Relaxed structures: SiO2

In SiO2, a fraction x of the Si atoms was replaced by Ti. Every composition used one cell of 9 atoms with 3 of these sites, and the atoms and the lattice relaxed.

Ti2SiO6 (C2), relaxed in PBEsol (VASP):
{"group": "C2", "cell": {"a": 9.351, "b": 5.611, "c": 6.043, "beta": 90.38}, "sites": [["O", "4c", 0.0912, 0.3362, 0.832], ["O", "4c", 0.1085, 0.6724, 0.143], ["O", "4c", 0.2037, 0.9917, 0.5042], ["Si", "2a", 0, 0.5042, 0], ["Ti", "4c", 0.2453, 0.2476, 0.6736]]}
